Relaxed structures: Mg2HfZrN4

Biaxial strain was applied to Mg2HfZrN4 in the (001) plane. Positive strain is tensile. Indices refer to the conventional cell of the ordered crystal (P2/m). The atoms and the rest of the lattice relaxed, so that the only stress is the imposed one.

Mg2HfZrN4 (P2/m), -2% biaxial strain in the (001) plane, relaxed in HSE06:
{"group": "P2/m", "cell": {"a": 5.327, "b": 3.129, "c": 5.549, "beta": 109.31}, "sites": [["Hf", "1e", 0.5, 0.5, 0], ["Mg", "1a", 0, 0, 0], ["Mg", "1f", 0, 0.5, 0.5], ["N", "2m", 0.2606, 0, 0.7559], ["N", "2n", 0.2607, 0.5, 0.2533], ["Zr", "1g", 0.5, 0, 0.5]]}

Mg2HfZrN4 (P2/m), -2% biaxial strain in the (001) plane, relaxed in PBEsol:
{"group": "P2/m", "cell": {"a": 5.316, "b": 3.122, "c": 5.54, "beta": 109.26}, "sites": [["Hf", "1e", 0.5, 0.5, 0], ["Mg", "1a", 0, 0, 0], ["Mg", "1f", 0, 0.5, 0.5], ["N", "2m", 0.2601, 0, 0.7561], ["N", "2n", 0.2599, 0.5, 0.2526], ["Zr", "1g", 0.5, 0, 0.5]]}

Mg2HfZrN4 (P2/m), -2% biaxial strain in the (001) plane, relaxed in r2SCAN:
{"group": "P2/m", "cell": {"a": 5.336, "b": 3.133, "c": 5.557, "beta": 109.3}, "sites": [["Hf", "1e", 0.5, 0.5, 0], ["Mg", "1a", 0, 0, 0], ["Mg", "1f", 0, 0.5, 0.5], ["N", "2m", 0.2599, 0, 0.7562], ["N", "2n", 0.2596, 0.5, 0.2522], ["Zr", "1g", 0.5, 0, 0.5]]}

Mg2HfZrN4 (P2/m), -1% biaxial strain in the (001) plane, relaxed in HSE06:
{"group": "P2/m", "cell": {"a": 5.381, "b": 3.161, "c": 5.539, "beta": 109.57}, "sites": [["Hf", "1e", 0.5, 0.5, 0], ["Mg", "1a", 0, 0, 0], ["Mg", "1f", 0, 0.5, 0.5], ["N", "2m", 0.2619, 0, 0.7558], ["N", "2n", 0.262, 0.5, 0.2533], ["Zr", "1g", 0.5, 0, 0.5]]}

Mg2HfZrN4 (P2/m), -1% biaxial strain in the (001) plane, relaxed in PBEsol:
{"group": "P2/m", "cell": {"a": 5.37, "b": 3.154, "c": 5.528, "beta": 109.54}, "sites": [["Hf", "1e", 0.5, 0.5, 0], ["Mg", "1a", 0, 0, 0], ["Mg", "1f", 0, 0.5, 0.5], ["N", "2m", 0.2614, 0, 0.7561], ["N", "2n", 0.2612, 0.5, 0.2526], ["Zr", "1g", 0.5, 0, 0.5]]}

Mg2HfZrN4 (P2/m), -1% biaxial strain in the (001) plane, relaxed in r2SCAN:
{"group": "P2/m", "cell": {"a": 5.391, "b": 3.165, "c": 5.547, "beta": 109.56}, "sites": [["Hf", "1e", 0.5, 0.5, 0], ["Mg", "1a", 0, 0, 0], ["Mg", "1f", 0, 0.5, 0.5], ["N", "2m", 0.2612, 0, 0.7562], ["N", "2n", 0.2609, 0.5, 0.2522], ["Zr", "1g", 0.5, 0, 0.5]]}

Mg2HfZrN4 (P2/m), +1% biaxial strain in the (001) plane, relaxed in HSE06:
{"group": "P2/m", "cell": {"a": 5.49, "b": 3.225, "c": 5.521, "beta": 110.09}, "sites": [["Hf", "1e", 0.5, 0.5, 0], ["Mg", "1a", 0, 0, 0], ["Mg", "1f", 0, 0.5, 0.5], ["N", "2m", 0.2646, 0, 0.7555], ["N", "2n", 0.2647, 0.5, 0.253], ["Zr", "1g", 0.5, 0, 0.5]]}

Mg2HfZrN4 (P2/m), +1% biaxial strain in the (001) plane, relaxed in PBEsol:
{"group": "P2/m", "cell": {"a": 5.478, "b": 3.218, "c": 5.507, "beta": 110.1}, "sites": [["Hf", "1e", 0.5, 0.5, 0], ["Mg", "1a", 0, 0, 0], ["Mg", "1f", 0, 0.5, 0.5], ["N", "2m", 0.264, 0, 0.7558], ["N", "2n", 0.264, 0.5, 0.2523], ["Zr", "1g", 0.5, 0, 0.5]]}

Mg2HfZrN4 (P2/m), +1% biaxial strain in the (001) plane, relaxed in r2SCAN:
{"group": "P2/m", "cell": {"a": 5.5, "b": 3.229, "c": 5.529, "beta": 110.08}, "sites": [["Hf", "1e", 0.5, 0.5, 0], ["Mg", "1a", 0, 0, 0], ["Mg", "1f", 0, 0.5, 0.5], ["N", "2m", 0.2638, 0, 0.756], ["N", "2n", 0.2636, 0.5, 0.2519], ["Zr", "1g", 0.5, 0, 0.5]]}

Mg2HfZrN4 (P2/m), +2% biaxial strain in the (001) plane, relaxed in HSE06:
{"group": "P2/m", "cell": {"a": 5.512, "b": 3.257, "c": 5.544, "beta": 110.35}, "sites": [["Hf", "1f", 0, 0.5, 0.5], ["Mg", "1a", 0, 0, 0], ["Mg", "1e", 0.5, 0.5, 0], ["N", "2m", 0.2448, 0, 0.7341], ["N", "2n", 0.2527, 0.5, 0.2661], ["Zr", "1g", 0.5, 0, 0.5]]}

Mg2HfZrN4 (P2/m), +2% biaxial strain in the (001) plane, relaxed in PBEsol:
{"group": "P2/m", "cell": {"a": 5.498, "b": 3.25, "c": 5.533, "beta": 110.39}, "sites": [["Hf", "1f", 0, 0.5, 0.5], ["Mg", "1a", 0, 0, 0], ["Mg", "1e", 0.5, 0.5, 0], ["N", "2m", 0.2445, 0, 0.7346], ["N", "2n", 0.252, 0.5, 0.2654], ["Zr", "1g", 0.5, 0, 0.5]]}

Mg2HfZrN4 (P2/m), +2% biaxial strain in the (001) plane, relaxed in r2SCAN:
{"group": "P2/m", "cell": {"a": 5.52, "b": 3.261, "c": 5.554, "beta": 110.35}, "sites": [["Hf", "1f", 0, 0.5, 0.5], ["Mg", "1a", 0, 0, 0], ["Mg", "1e", 0.5, 0.5, 0], ["N", "2m", 0.2443, 0, 0.7348], ["N", "2n", 0.2517, 0.5, 0.265], ["Zr", "1g", 0.5, 0, 0.5]]}

Mg2HfZrN4 (P2/m), +2% biaxial strain in the (001) plane, other dimensions held, relaxed in HSE06:
{"group": "P2/m", "cell": {"a": 5.543, "b": 3.257, "c": 5.544, "beta": 110.19}, "sites": [["Hf", "1f", 0, 0.5, 0.5], ["Mg", "1a", 0, 0, 0], ["Mg", "1e", 0.5, 0.5, 0], ["N", "2m", 0.2442, 0, 0.7336], ["N", "2n", 0.2533, 0.5, 0.2666], ["Zr", "1g", 0.5, 0, 0.5]]}

Mg2HfZrN4 (P2/m), +2% biaxial strain in the (001) plane, other dimensions held, relaxed in PBEsol:
{"group": "P2/m", "cell": {"a": 5.531, "b": 3.25, "c": 5.533, "beta": 110.19}, "sites": [["Hf", "1f", 0, 0.5, 0.5], ["Mg", "1a", 0, 0, 0], ["Mg", "1e", 0.5, 0.5, 0], ["N", "2m", 0.2438, 0, 0.7341], ["N", "2n", 0.2527, 0.5, 0.2659], ["Zr", "1g", 0.5, 0, 0.5]]}

Mg2HfZrN4 (P2/m), +2% biaxial strain in the (001) plane, other dimensions held, relaxed in r2SCAN:
{"group": "P2/m", "cell": {"a": 5.551, "b": 3.261, "c": 5.554, "beta": 110.18}, "sites": [["Hf", "1f", 0, 0.5, 0.5], ["Mg", "1a", 0, 0, 0], ["Mg", "1e", 0.5, 0.5, 0], ["N", "2m", 0.2437, 0, 0.7344], ["N", "2n", 0.2522, 0.5, 0.2655], ["Zr", "1g", 0.5, 0, 0.5]]}
